TaNb5C6 (Amm2)

This crystal was built from TaNb5N6 (Amm2; itself made from NbN by substitution) by replacing N by C.

Method
r2SCAN: meta-GGA DFT (VASP), gave the structure
PBEsol: plane-wave DFT (VASP), relaxed for itself
PET-OMat-S: machine-learned potential, relaxed for itself

Computing times, on virtual CPUs of a shared Intel Xeon server
Method | k-points | One run
r2SCAN (VASP) | 11×6×11 | 4.5 min on 8 CPUs
PBEsol (VASP) | 11×6×11 | 3.6 min on 8 CPUs
PET-OMat-S | n/a | under 1 s on 1 CPU
One run is the wall time to compute the 12-atom cell from scratch, at fixed geometry with those k-points, plus any analysis of its bands, orbitals and charges, which differs between methods.

The formation energy's elemental references include diamond-cubic C. The density of states is a broadened average over interpolated bands, and can be 20% or more from the value at the Fermi level itself.

Structure
The crystal is orthorhombic, Amm2 (No. 38), with a = 5.728 Å, b = 3.057 Å, c = 15.880 Å. Its sites are C 4c (0.249, 0, 0.4450), 4c (0.251, 0, 0.7777), 4c (0.248, 0, 0.1106); Nb 2a (0, 0, 0.8886), 2b (1/2, 0, 0.8892), 2a (0, 0, 0.2230), 2b (1/2, 0, 0.2217), 2b (1/2, 0, 0.5560); Ta 2a (0, 0, 0.5551).

Stability
At 0 K, PET-OMat-S finds no imaginary vibration in a supercell of 24 atoms.

Properties
Property | Method and value
Formation energy (eV/atom) | r2SCAN gives −0.268, PBEsol gives −0.219, PET-OMat-S gives −0.154
Volume per atom (Å³) | r2SCAN gives 11.59, PBEsol gives 11.34, PET-OMat-S gives 11.73
Bulk modulus (GPa) | PET-OMat-S gives 267
Density of states within 0.4 eV of E_F (states/eV per atom) | r2SCAN gives 0.72, PBEsol gives 0.75

It has no band gap in r2SCAN, and the states at the Fermi level are mainly Nb d.